Relaxed structures: BaNi2Si

In BaNi2Si, every Ni atom was replaced by Co or Cu. Each began in the structure of BaNi2Si, and the atoms and the lattice relaxed within its symmetry.

BaNi2Si (Pmmn), relaxed in PBEsol (GPAW):
{"group": "Pmmn", "origin": 2, "cell": {"a": 4.009, "b": 6.463, "c": 5.986}, "sites": [["Ba", "2a", 0.25, 0.25, 0.1209], ["Ni", "4e", 0.25, 0.0639, 0.5973], ["Si", "2b", 0.25, 0.75, 0.4045]]}

BaCo2Si (Pmmn), spin-polarized, relaxed in PBEsol (GPAW):
{"group": "Pmmn", "origin": 2, "cell": {"a": 4.009, "b": 6.613, "c": 5.959}, "sites": [["Ba", "2a", 0.25, 0.25, 0.1096], ["Co", "4e", 0.25, 0.0695, 0.5769], ["Si", "2b", 0.25, 0.75, 0.4103]]}

BaCu2Si (Pmmn), relaxed in PBEsol (GPAW):
{"group": "Pmmn", "origin": 2, "cell": {"a": 4.179, "b": 6.545, "c": 6.026}, "sites": [["Ba", "2a", 0.25, 0.25, 0.101], ["Cu", "4e", 0.25, 0.0603, 0.5803], ["Si", "2b", 0.25, 0.75, 0.3549]]}

BaCu2Si (Pmmn), held on the lattice of BaNi2Si, relaxed in r2SCAN (VASP):
{"group": "Pmmn", "origin": 2, "cell": {"a": 4.031, "b": 6.491, "c": 6.037}, "sites": [["Ba", "2a", 0.25, 0.25, 0.1053], ["Cu", "4e", 0.25, 0.0596, 0.5834], ["Si", "2b", 0.25, 0.75, 0.3472]]}

BaCu2Si (Pmmn), held on the lattice of BaNi2Si, relaxed in PBEsol (GPAW):
{"group": "Pmmn", "origin": 2, "cell": {"a": 4.009, "b": 6.463, "c": 5.985}, "sites": [["Ba", "2a", 0.25, 0.25, 0.1069], ["Cu", "4e", 0.25, 0.0575, 0.5892], ["Si", "2b", 0.25, 0.75, 0.3472]]}
